Computed properties of NbSb3O10 (Cm)

This crystal was modelled from V2O5 (Cmcm) by replacing V by Sb, then replacing 25% of the Sb by Nb in an ordered pattern.

Quantum ESPRESSO relaxed the cell in PBEsol, with GBRV 1.5 ultrasoft PBEsol pseudopotentials, cutoffs of 40 Ry for the orbitals and 320 Ry for the density, and Gaussian smearing of 0.02 eV. That geometry also served for the hybrid HSE06@PBE (GPAW). A copy was also relaxed with the machine-learned potential SevenNet-0.

Computing times, on virtual CPUs of a shared server
Method | k-points | One run
PBEsol (Quantum ESPRESSO) | 7×7×3 | 2.5 min on 8 CPUs
r2SCAN (VASP) | 7×7×3 | not given
HSE06@PBE (GPAW) | 4×4×2 | not given
SevenNet-0 | n/a | under 1 s on 1 CPU
One run is the wall time to compute the 14-atom cell from scratch, at fixed geometry with those k-points, plus any analysis of its bands, orbitals and charges, which differs between methods.

data_NbSb3O10
_symmetry_space_group_name_H-M 'Cm'
_symmetry_Int_Tables_number 8
_cell_length_a 10.284
_cell_length_b 3.914
_cell_length_c 9.808
_cell_angle_alpha 90
_cell_angle_beta 92.52
_cell_angle_gamma 90
loop_
_atom_site_label
_atom_site_fract_x
_atom_site_fract_y
_atom_site_fract_z
O1 0.3156 0 0.244
O2 0.5284 0 0.3884
O3 0.7972 0 0.4626
O4 0.1704 0 0.5425
O5 0.4423 0 0.6143
O6 0.707 0 0.7526
O7 0.457 0 0.8779
O8 0.5646 0 0.1191
O9 0.1941 0 0.9623
O10 0.8269 0 0.0349
Nb1 0.3498 0 0.4364
Sb1 0.6251 0 0.5693
Sb2 0.6417 0 0.9357
Sb3 0.3799 0 0.06

At 0 K, SevenNet-0 finds no imaginary vibration in a supercell of 56 atoms. Its PBEsol energy of mixing from Sb2O5 and Nb2O5 in the Cmcm structure is +9 meV/atom.

Property | Method and value
Band gap (eV) | PBEsol gives 1.31, HSE06@PBE gives 2.82
Formation energy (eV/atom) | PBEsol gives −1.584, SevenNet-0 gives −1.559
Volume per atom (Å³) | PBEsol gives 14.08, SevenNet-0 gives 14.47
Bulk modulus (GPa) | SevenNet-0 gives 98

In PBEsol the gap is indirect; the valence edge is mainly O p; the conduction edge is mainly Sb s and O p.